Orthorhombic AuSi6F5 from first principles

AuSi6F5 was modelled from AgC6F5 (Cmcm) by replacing Ag by Au, then replacing C by Si.

How was it computed?
r2SCAN+D3(BJ): meta-GGA DFT (VASP), gave the structure
HSE06+D3(BJ): hybrid DFT (VASP), at the r2SCAN+D3(BJ) geometry

Computing times, on virtual CPUs of a shared Intel Xeon server
Method | k-points | One run
r2SCAN+D3(BJ) (VASP) | 2×2×3 | not given
rSCAN (GPAW) | 2×2×3 | 6.6 min on 6 CPUs
mTASK (VASP) | 2×2×3 | not given
LC-ωPBE (VASP) | 1×1×2 | not given
HSE06+D3(BJ) (VASP) | 2×2×3 | not given
One run is the wall time to compute the 24-atom cell from scratch, at fixed geometry with those k-points, plus any analysis of its bands, orbitals and charges, which differs between methods. Semilocal runs correct the energies, forces and stresses of HSE06+D3(BJ) (VASP) for a coarse k-mesh, and a single run's time leaves them out.

The cell's proportions changed by 30% as it relaxed. A machine-learned potential finds that this structure, once disturbed, distorts and gains at least 247 meV per atom. Optical values are for the mean permittivity over polarisations, from direct transitions, broadened by 0.1 eV or more, and lack excitons, local fields and phonons. They have a k-mesh of their own (4×4×6), which can leave them a few per cent off. For HSE06+D3(BJ) they come from the transitions of r2SCAN+D3(BJ), all moved by the difference between the direct gaps, which can jump by a few tenths of an eV where that gap changes its k-point or its bands. The onset of absorption is not the band gap. In tests on known crystals, it was typically 23% too low in PBEsol and 8% too low in r2SCAN, but 9% too high with the hybrid HSE06. The HSE06+D3(BJ) k-mesh is coarse, which can put its gap about 0.05 eV off.

What does the calculation predict?
Band gap (eV): r2SCAN+D3(BJ) gives 0.14, HSE06+D3(BJ) gives 0.55
Formation energy (eV/atom): r2SCAN+D3(BJ) gives −1.036
Volume per atom (Å³): r2SCAN+D3(BJ) gives 22.24
Onset of strong absorption (10 per μm), in eV: r2SCAN+D3(BJ) gives 1.04, HSE06+D3(BJ) gives 1.39

LDA in the program GPAW disagrees on the volume per atom, giving 19.26 Å³. Rev-vdW-DF2 in the program Quantum ESPRESSO has no result, as it relaxes the crystal to another structure.

What is known of its stability?
At 0 K, the machine-learned potential PET-MAD-S 1.6+D3(BJ) finds it unstable, with imaginary vibration at the zone centre (down to 225i cm⁻¹).

Where are the atoms?
data_AuSi6F5
_symmetry_space_group_name_H-M 'Cmcm'
_symmetry_Int_Tables_number 63
_cell_length_a 11.994
_cell_length_b 15.399
_cell_length_c 5.78
_cell_angle_alpha 90
_cell_angle_beta 90
_cell_angle_gamma 90
loop_
_atom_site_label
_atom_site_fract_x
_atom_site_fract_y
_atom_site_fract_z
Si1 0 0.1225 0.75
Si2 0 0.5974 0.25
Si3 0.3416 0.3027 0.25
Si4 0.3347 0.1611 0.25
F1 0 0.4927 0.25
F2 0.2278 0.0985 0.25
F3 0.2327 0.3643 0.25
Au1 0 0 0